Relaxed structures: Cd3Hg5Se8

In Cd3Hg5Se8, one Cd atom in 6 (site 1 of 3) was replaced by Zn, In or Bi. All runs used one cell of 32 atoms, in which the atoms and the lattice relaxed.

Cd3Hg5Se8 (Pm), relaxed in r2SCAN:
{"group": "Pm", "cell": {"a": 7.548, "b": 4.362, "c": 14.461, "beta": 100.08}, "sites": [["Cd", "1a", 0.0002, 0, 0.9999], ["Cd", "1a", 0.4991, 0, 0.4995], ["Cd", "1a", 0.7503, 0, 0.2498], ["Hg", "1a", 0.2506, 0, 0.7502], ["Hg", "1b", 0.2497, 0.5, 0.2502], ["Hg", "1b", 0.5013, 0.5, 0.0008], ["Hg", "1b", 0.7497, 0.5, 0.7504], ["Hg", "1b", 0.9987, 0.5, 0.4993], ["Se", "1a", 0.0604, 0, 0.1866], ["Se", "1a", 0.3118, 0, 0.938], ["Se", "1a", 0.5622, 0, 0.6863], ["Se", "1a", 0.8095, 0, 0.4364], ["Se", "1b", 0.0624, 0.5, 0.6871], ["Se", "1b", 0.314, 0.5, 0.4383], ["Se", "1b", 0.5649, 0.5, 0.1888], ["Se", "1b", 0.8152, 0.5, 0.9382]]}

Cd3Hg5Se8 (Pm), relaxed in PBEsol:
{"group": "Pm", "cell": {"a": 7.487, "b": 4.327, "c": 14.338, "beta": 100.07}, "sites": [["Cd", "1a", 0.0001, 0, 0.9999], ["Cd", "1a", 0.4993, 0, 0.4996], ["Cd", "1a", 0.7503, 0, 0.2498], ["Hg", "1a", 0.2504, 0, 0.7502], ["Hg", "1b", 0.2497, 0.5, 0.2502], ["Hg", "1b", 0.5012, 0.5, 0.0009], ["Hg", "1b", 0.7498, 0.5, 0.7502], ["Hg", "1b", 0.9988, 0.5, 0.4993], ["Se", "1a", 0.0606, 0, 0.1867], ["Se", "1a", 0.3119, 0, 0.938], ["Se", "1a", 0.5622, 0, 0.6864], ["Se", "1a", 0.8097, 0, 0.4365], ["Se", "1b", 0.0625, 0.5, 0.6871], ["Se", "1b", 0.314, 0.5, 0.4383], ["Se", "1b", 0.5647, 0.5, 0.1888], ["Se", "1b", 0.8148, 0.5, 0.9382]]}

Cd3Hg5Se8 (Pm), relaxed in r2SCAN+D4:
{"group": "Pm", "cell": {"a": 7.52, "b": 4.344, "c": 14.406, "beta": 100.07}, "sites": [["Cd", "1a", 0.0003, 0, 0.9999], ["Cd", "1a", 0.4991, 0, 0.4995], ["Cd", "1a", 0.7504, 0, 0.2498], ["Hg", "1a", 0.2506, 0, 0.7502], ["Hg", "1b", 0.2497, 0.5, 0.2502], ["Hg", "1b", 0.5014, 0.5, 0.0008], ["Hg", "1b", 0.7497, 0.5, 0.7504], ["Hg", "1b", 0.9987, 0.5, 0.4993], ["Se", "1a", 0.0604, 0, 0.1866], ["Se", "1a", 0.3119, 0, 0.938], ["Se", "1a", 0.5622, 0, 0.6862], ["Se", "1a", 0.8093, 0, 0.4363], ["Se", "1b", 0.0624, 0.5, 0.6871], ["Se", "1b", 0.3139, 0.5, 0.4383], ["Se", "1b", 0.5649, 0.5, 0.1889], ["Se", "1b", 0.8152, 0.5, 0.9383]]}

Cd3Hg5Se8 (Pm), relaxed in HSE06:
{"group": "Pm", "cell": {"a": 7.541, "b": 4.361, "c": 14.44, "beta": 100.1}, "sites": [["Cd", "1a", 0.4989, 0, 0.4999], ["Cd", "1a", 0.75, 0, 0.2499], ["Cd", "1a", 0.9999, 0, 0.9998], ["Hg", "1a", 0.2505, 0, 0.7503], ["Hg", "1b", 0.2498, 0.5, 0.2498], ["Hg", "1b", 0.501, 0.5, 0.0001], ["Hg", "1b", 0.7498, 0.5, 0.7502], ["Hg", "1b", 0.9991, 0.5, 0.4993], ["Se", "1a", 0.0611, 0, 0.1871], ["Se", "1a", 0.3121, 0, 0.9382], ["Se", "1a", 0.5624, 0, 0.6869], ["Se", "1a", 0.8103, 0, 0.4369], ["Se", "1b", 0.0627, 0.5, 0.6873], ["Se", "1b", 0.3135, 0.5, 0.4379], ["Se", "1b", 0.5642, 0.5, 0.1883], ["Se", "1b", 0.8146, 0.5, 0.9381]]}

Cd3Hg5Se8 (Pm), relaxed in HISS:
{"group": "Pm", "cell": {"a": 7.492, "b": 4.329, "c": 14.344, "beta": 100.04}, "sites": [["Cd", "1a", 0.499, 0, 0.4999], ["Cd", "1a", 0.7501, 0, 0.2499], ["Cd", "1a", 0, 0, 0.9998], ["Hg", "1a", 0.2504, 0, 0.7503], ["Hg", "1b", 0.2498, 0.5, 0.2499], ["Hg", "1b", 0.501, 0.5, 0], ["Hg", "1b", 0.7498, 0.5, 0.7502], ["Hg", "1b", 0.9992, 0.5, 0.4994], ["Se", "1a", 0.0614, 0, 0.1871], ["Se", "1a", 0.3123, 0, 0.938], ["Se", "1a", 0.5624, 0, 0.687], ["Se", "1a", 0.8105, 0, 0.437], ["Se", "1b", 0.0626, 0.5, 0.6873], ["Se", "1b", 0.3133, 0.5, 0.4379], ["Se", "1b", 0.5639, 0.5, 0.1882], ["Se", "1b", 0.8143, 0.5, 0.938]]}

Zn substituting for Cd (site 1 of 3) in Cd3Hg5Se8 (Pm), 1 in 6, relaxed in r2SCAN:
32
Lattice="-7.5122 4.3385 0.0017 -7.5122 -4.3385 0.0017 5.0049 0 14.175" pbc="T T T"
Se -0.017 0 2.476
Se -7.528 0 2.642
Se -3.741 -2.174 2.67
Se -3.741 2.174 2.67
Hg -6.279 -2.199 3.508
Cd -10.013 0 3.548
Cd -2.478 0 3.501
Hg -6.279 2.199 3.508
Se -6.251 -2.169 6.188
Se -10.036 0 6.191
Se -2.523 0 6.159
Se -6.251 2.169 6.188
Hg -1.257 -2.164 7.078
Cd -5.012 0 7.103
Cd 2.494 0 7.078
Hg -1.257 2.164 7.078
Se -1.259 -2.176 9.743
Se 2.511 0 9.729
Se -1.259 2.176 9.743
Se -5.01 0 9.779
Hg 0.002 0 10.609
Hg -3.756 -2.181 10.701
Hg -7.525 0 10.7
Hg -3.756 2.181 10.701
Se -0.011 0 13.278
Se -3.678 -2.279 13.374
Se -7.651 0 13.371
Se -3.678 2.279 13.374
Hg -6.253 -2.163 14.174
Zn -10.019 0 14.174
Cd -2.509 0 14.167
Hg -6.253 2.163 14.174

Zn substituting for Cd (site 1 of 3) in Cd3Hg5Se8 (Pm), 1 in 6, relaxed in PBEsol:
32
Lattice="-7.4542 4.3045 0.0006 -7.4542 -4.3045 0.0006 4.9683 0 14.0592" pbc="T T T"
Hg -11.171 -2.145 0
Hg -11.171 2.145 0
Se -0.014 0 2.461
Se -3.713 -2.156 2.65
Se -7.47 0 2.62
Se -3.713 2.156 2.65
Hg -6.23 -2.18 3.479
Cd -9.936 0 3.519
Cd -2.457 0 3.472
Hg -6.23 2.18 3.479
Se -6.203 -2.152 6.136
Se -9.957 0 6.141
Se -2.502 0 6.11
Se -6.203 2.152 6.136
Hg -1.246 -2.147 7.019
Cd -4.972 0 7.043
Cd 2.476 0 7.021
Hg -1.246 2.147 7.019
Se -1.246 -2.158 9.663
Se -4.97 0 9.696
Se 2.491 0 9.651
Se -1.246 2.158 9.663
Hg 0.003 0 10.53
Hg -3.724 -2.164 10.606
Hg -7.464 0 10.605
Hg -3.724 2.164 10.606
Se -0.009 0 13.174
Se -3.652 -2.257 13.259
Se -7.584 0 13.256
Se -3.652 2.257 13.259
Cd -2.491 0 14.05
Zn -9.939 0 14.053

Zn substituting for Cd (site 1 of 3) in Cd3Hg5Se8 (Pm), 1 in 6, relaxed in r2SCAN+D4:
32
Lattice="-7.484 4.3198 0.0017 -7.484 -4.3198 0.0017 4.9861 0 14.1206" pbc="T T T"
Se -0.018 0 2.466
Se -7.499 0 2.631
Se -3.728 -2.164 2.66
Se -3.728 2.164 2.66
Hg -6.256 -2.19 3.495
Cd -9.974 0 3.533
Cd -2.468 0 3.487
Hg -6.256 2.19 3.495
Se -2.515 0 6.135
Se -6.228 -2.159 6.164
Se -9.999 0 6.165
Se -6.228 2.159 6.164
Cd 2.484 0 7.05
Hg -1.252 -2.155 7.051
Cd -4.994 0 7.078
Hg -1.252 2.155 7.051
Se -1.255 -2.167 9.705
Se -4.992 0 9.742
Se 2.503 0 9.691
Se -1.255 2.167 9.705
Hg 0.004 0 10.568
Hg -3.742 -2.171 10.662
Hg -7.495 0 10.66
Hg -3.742 2.171 10.662
Se -0.011 0 13.226
Se -3.663 -2.27 13.324
Se -7.623 0 13.321
Se -3.663 2.27 13.324
Hg -6.228 -2.153 14.118
Zn -9.981 0 14.119
Cd -2.5 0 14.111
Hg -6.228 2.153 14.118

Zn substituting for Cd (site 1 of 3) in Cd3Hg5Se8 (Pm), 1 in 6, relaxed in HSE06:
32
Lattice="-7.5041 4.3423 0.0062 -7.5041 -4.3423 0.0062 4.9911 0 14.147" pbc="T T T"
Se -0.013 0 2.495
Se -7.519 0 2.648
Se -3.741 -2.175 2.663
Se -3.741 2.175 2.663
Hg -6.27 -2.194 3.502
Cd -2.484 0 3.503
Hg -6.27 2.194 3.502
Cd -10.007 0 3.55
Se -6.251 -2.172 6.178
Se -10.025 0 6.194
Se -2.521 0 6.163
Se -6.251 2.172 6.178
Hg -1.258 -2.168 7.064
Cd -5.017 0 7.093
Cd 2.485 0 7.069
Hg -1.258 2.168 7.064
Se -1.259 -2.179 9.731
Se 2.502 0 9.721
Se -1.259 2.179 9.731
Se -5.009 0 9.768
Hg -0.007 0 10.588
Hg -3.755 -2.183 10.671
Hg -7.521 0 10.681
Hg -3.755 2.183 10.671
Se -3.693 -2.271 13.344
Se -7.632 0 13.35
Se -0.018 0 13.258
Se -3.693 2.271 13.344
Hg -6.257 -2.172 14.147
Cd -2.518 0 14.144
Zn 4.99 0 14.143
Hg -6.257 2.172 14.147

Zn substituting for Cd (site 1 of 3) in Cd3Hg5Se8 (Pm), 1 in 6, relaxed in HISS:
32
Lattice="-7.4483 4.3161 0.0112 -7.4483 -4.3161 0.0112 4.9444 0 14.0498" pbc="T T T"
Se -0.014 0 2.477
Se -3.717 -2.162 2.645
Se -7.464 0 2.637
Se -3.717 2.162 2.645
Hg -6.227 -2.182 3.481
Cd -9.937 0 3.534
Cd -2.468 0 3.481
Hg -6.227 2.182 3.481
Se -6.21 -2.159 6.139
Se -2.504 0 6.125
Se -6.21 2.159 6.139
Se -9.953 0 6.163
Hg -1.253 -2.154 7.02
Cd 2.461 0 7.021
Hg -1.253 2.154 7.02
Cd -4.984 0 7.05
Se -1.256 -2.165 9.668
Se -4.978 0 9.71
Se 2.476 0 9.656
Se -1.256 2.165 9.668
Hg -0.014 0 10.524
Hg -3.734 -2.171 10.603
Hg -7.473 0 10.613
Hg -3.734 2.171 10.603
Se -0.025 0 13.173
Se -3.674 -2.259 13.257
Se -7.587 0 13.265
Se -3.674 2.259 13.257
Zn 4.942 0 14.047
Hg -6.219 -2.155 14.054
Cd -2.51 0 14.052
Hg -6.219 2.155 14.054

In substituting for Cd (site 1 of 3) in Cd3Hg5Se8 (Pm), 1 in 6, relaxed in r2SCAN:
32
Lattice="-7.5831 4.3859 0.0039 -7.5831 -4.3859 0.0039 5.0482 0 14.2359" pbc="T T T"
Hg -3.829 -2.145 0.046
Cd -7.566 0 0.012
Hg -3.829 2.145 0.046
Se 0.015 0 2.638
Se -3.76 -2.196 2.712
Se -7.608 0 2.663
Se -3.76 2.196 2.712
Hg -6.291 -2.14 3.593
Cd -10.107 0 3.588
Cd -2.52 0 3.555
Hg -6.291 2.14 3.593
Se -10.134 0 6.233
Se -2.556 0 6.21
Se -6.315 -2.191 6.26
Se -6.315 2.191 6.26
Hg -1.287 -2.186 7.098
Cd -5.063 0 7.138
Cd 2.519 0 7.101
Hg -1.287 2.186 7.098
Se -1.262 -2.19 9.782
Se -5.062 0 9.813
Se 2.518 0 9.769
Se -1.262 2.19 9.782
Hg -3.788 -2.206 10.611
Hg -7.609 0 10.629
Hg -0.006 0 10.628
Hg -3.788 2.206 10.611
Se -0.032 0 13.331
Se -3.779 -2.218 13.377
Se -7.614 0 13.38
Se -3.779 2.218 13.377
In -10.11 0 14.24

In substituting for Cd (site 1 of 3) in Cd3Hg5Se8 (Pm), 1 in 6, relaxed in PBEsol:
32
Lattice="-7.5258 4.3455 0.0019 -7.5258 -4.3455 0.0019 5.0136 0 14.1157" pbc="T T T"
Hg -3.795 -2.129 0.045
Cd -7.505 0 0.016
Hg -3.795 2.129 0.045
Se -7.547 0 2.644
Se 0.01 0 2.629
Se -3.736 -2.176 2.687
Se -3.736 2.176 2.687
Cd -2.506 0 3.528
Hg -6.248 -2.131 3.556
Cd -10.028 0 3.555
Hg -6.248 2.131 3.556
Se -6.265 -2.171 6.202
Se -10.054 0 6.179
Se -2.532 0 6.16
Se -6.265 2.171 6.202
Hg -1.268 -2.167 7.036
Cd -12.547 0 7.046
Hg -1.268 2.167 7.036
Cd -5.02 0 7.069
Se -1.253 -2.17 9.696
Se -5.022 0 9.721
Se 2.501 0 9.687
Se -1.253 2.17 9.696
Hg -3.758 -2.183 10.53
Hg -7.544 0 10.541
Hg -0.003 0 10.541
Hg -3.758 2.183 10.53
Se -0.027 0 13.218
Se -3.76 -2.182 13.254
Se -7.535 0 13.254
Se -3.76 2.182 13.254
In -10.031 0 14.111

In substituting for Cd (site 1 of 3) in Cd3Hg5Se8 (Pm), 1 in 6, relaxed in r2SCAN+D4:
32
Lattice="-7.555 4.3692 0.0037 -7.555 -4.3692 0.0037 5.0297 0 14.1736" pbc="T T T"
Hg -3.817 -2.139 0.044
Cd -7.54 0 0.009
Hg -3.817 2.139 0.044
Se 0.018 0 2.629
Se -3.744 -2.187 2.7
Se -7.579 0 2.651
Se -3.744 2.187 2.7
Cd -2.507 0 3.538
Hg -6.267 -2.132 3.577
Cd -10.068 0 3.573
Hg -6.267 2.132 3.577
Se -6.291 -2.183 6.234
Se -10.096 0 6.207
Se -2.548 0 6.182
Se -6.291 2.183 6.234
Hg -1.282 -2.177 7.066
Cd -5.045 0 7.108
Cd 2.51 0 7.069
Hg -1.282 2.177 7.066
Se -1.259 -2.181 9.739
Se 2.51 0 9.727
Se -1.259 2.181 9.739
Se -5.042 0 9.772
Hg -3.775 -2.198 10.569
Hg -7.579 0 10.579
Hg -0.005 0 10.58
Hg -3.775 2.198 10.569
Se -3.768 -2.209 13.318
Se -7.584 0 13.317
Se -0.033 0 13.271
Se -3.768 2.209 13.318
In -10.072 0 14.177

In substituting for Cd (site 1 of 3) in Cd3Hg5Se8 (Pm), 1 in 6, relaxed in HSE06:
32
Lattice="-7.587 4.3793 0.0054 -7.587 -4.3793 0.0054 5.0479 0 14.2612" pbc="T T T"
Hg -3.822 -2.146 0.045
Cd -7.566 0 0.023
Hg -3.822 2.146 0.045
Se 0.008 0 2.638
Se -3.776 -2.193 2.707
Se -7.61 0 2.679
Se -3.776 2.193 2.707
Hg -6.298 -2.144 3.599
Cd -10.117 0 3.6
Cd -2.532 0 3.57
Hg -6.298 2.144 3.599
Se -2.552 0 6.228
Se -6.324 -2.189 6.263
Se -10.139 0 6.25
Se -6.324 2.189 6.263
Hg -1.281 -2.186 7.112
Cd -5.065 0 7.15
Cd 2.52 0 7.121
Hg -1.281 2.186 7.112
Se -1.266 -2.186 9.795
Se -5.066 0 9.832
Se 2.517 0 9.795
Se -1.266 2.186 9.795
Hg -3.786 -2.202 10.635
Hg -3.786 2.202 10.635
Hg -7.611 0 10.65
Hg -0.008 0 10.66
Se -3.789 -2.214 13.396
Se -7.616 0 13.402
Se -0.028 0 13.362
Se -3.789 2.214 13.396
In -10.118 0 14.266

Bi substituting for Cd (site 1 of 3) in Cd3Hg5Se8 (Pm), 1 in 6, relaxed in r2SCAN (doubtful):
32
Lattice="-7.5988 4.4134 -0.0141 -7.5988 -4.4134 -0.0141 5.0925 0 14.3367" pbc="T T T"
Cd -7.59 0 -0.001
Bi -0.028 0 0
Hg -3.854 -2.151 0.089
Hg -3.854 2.151 0.089
Se -3.72 -2.204 2.745
Se -7.594 0 2.66
Se -3.72 2.204 2.745
Se 0.068 0 2.846
Hg -6.259 -2.118 3.634
Cd -10.093 0 3.599
Cd -2.501 0 3.628
Hg -6.259 2.118 3.634
Se -6.303 -2.204 6.304
Se -10.132 0 6.251
Se -2.542 0 6.277
Se -6.303 2.204 6.304
Hg -1.273 -2.207 7.139
Cd -12.656 0 7.122
Hg -1.273 2.207 7.139
Cd -5.063 0 7.155
Se -1.241 -2.181 9.84
Se -5.098 0 9.818
Se 2.54 0 9.829
Se -1.241 2.181 9.84
Hg -3.794 -2.194 10.562
Hg -7.661 0 10.62
Hg -3.794 2.194 10.562
Hg 0.02 0 10.731
Se -3.845 -2.091 13.339
Se -3.845 2.091 13.339
Se -7.475 0 13.382
Se 0.006 0 13.432

Bi substituting for Cd (site 1 of 3) in Cd3Hg5Se8 (Pm), 1 in 6, relaxed in PBEsol:
32
Lattice="-7.5421 4.3716 -0.0133 -7.5421 -4.3716 -0.0133 5.0532 0 14.2176" pbc="T T T"
Cd -7.522 0 0.009
Hg -3.827 -2.127 0.09
Hg -3.827 2.127 0.09
Se -7.545 0 2.645
Se -3.71 -2.186 2.723
Se -3.71 2.186 2.723
Se 0.05 0 2.823
Hg -6.228 -2.108 3.602
Cd -10.027 0 3.568
Cd -2.502 0 3.592
Hg -6.228 2.108 3.602
Se -10.057 0 6.199
Se -2.519 0 6.221
Se -6.261 -2.183 6.251
Se -6.261 2.183 6.251
Hg -1.265 -2.187 7.083
Cd -12.559 0 7.064
Cd -5.021 0 7.09
Hg -1.265 2.187 7.083
Se -5.036 0 9.734
Se 2.517 0 9.748
Se -1.23 -2.169 9.757
Se -1.23 2.169 9.757
Hg -3.758 -2.183 10.5
Hg -7.569 0 10.535
Hg -3.758 2.183 10.5
Hg 0.014 0 10.629
Se -3.825 -2.065 13.233
Se -3.825 2.065 13.233
Se -7.387 0 13.257
Se 0.006 0 13.309
Bi 5.042 0 14.208

Bi substituting for Cd (site 1 of 3) in Cd3Hg5Se8 (Pm), 1 in 6, relaxed in r2SCAN+D4:
32
Lattice="-7.5677 4.3953 -0.0157 -7.5677 -4.3953 -0.0157 5.0748 0 14.2871" pbc="T T T"
Cd -7.56 0 -0.007
Bi -0.025 0 0
Hg -3.84 -2.142 0.091
Hg -3.84 2.142 0.091
Se -7.565 0 2.644
Se -3.705 -2.194 2.736
Se -3.705 2.194 2.736
Se 0.074 0 2.839
Hg -6.234 -2.105 3.623
Cd -10.054 0 3.584
Cd -2.486 0 3.612
Hg -6.234 2.105 3.623
Se -10.091 0 6.225
Se -6.278 -2.194 6.282
Se -2.532 0 6.252
Se -6.278 2.194 6.282
Hg -1.271 -2.197 7.114
Cd -5.042 0 7.13
Cd 2.53 0 7.123
Hg -1.271 2.197 7.114
Se -1.231 -2.172 9.802
Se -5.07 0 9.783
Se 2.532 0 9.791
Se -1.231 2.172 9.802
Hg -3.773 -2.188 10.528
Hg -3.773 2.188 10.528
Hg -7.623 0 10.585
Hg 0.024 0 10.696
Se -3.829 -2.082 13.288
Se -7.435 0 13.33
Se -3.829 2.082 13.288
Se 0.009 0 13.383

Bi substituting for Cd (site 1 of 3) in Cd3Hg5Se8 (Pm), 1 in 6, relaxed in HSE06:
32
Lattice="-7.6033 4.4044 -0.0051 -7.6033 -4.4044 -0.0051 5.0786 0 14.375" pbc="T T T"
Cd -7.576 0 0.031
Hg -3.845 -2.145 0.087
Hg -3.845 2.145 0.087
Se -3.75 -2.199 2.744
Se -7.599 0 2.692
Se -3.75 2.199 2.744
Se 0.051 0 2.831
Cd -10.111 0 3.621
Cd -2.518 0 3.645
Hg -6.274 -2.128 3.662
Hg -6.274 2.128 3.662
Se -6.321 -2.2 6.321
Se -10.144 0 6.279
Se -2.543 0 6.299
Se -6.321 2.2 6.321
Hg -1.274 -2.205 7.168
Cd -12.667 0 7.162
Cd -5.068 0 7.181
Hg -1.274 2.205 7.168
Se -1.26 -2.186 9.863
Se -5.096 0 9.853
Se 2.525 0 9.856
Se -1.26 2.186 9.863
Hg -3.802 -2.198 10.62
Hg -3.802 2.198 10.62
Hg -7.649 0 10.67
Hg 0.003 0 10.76
Se -3.866 -2.08 13.389
Se -7.501 0 13.436
Se -3.866 2.08 13.389
Se -0.004 0 13.47
Bi 5.044 0 14.359
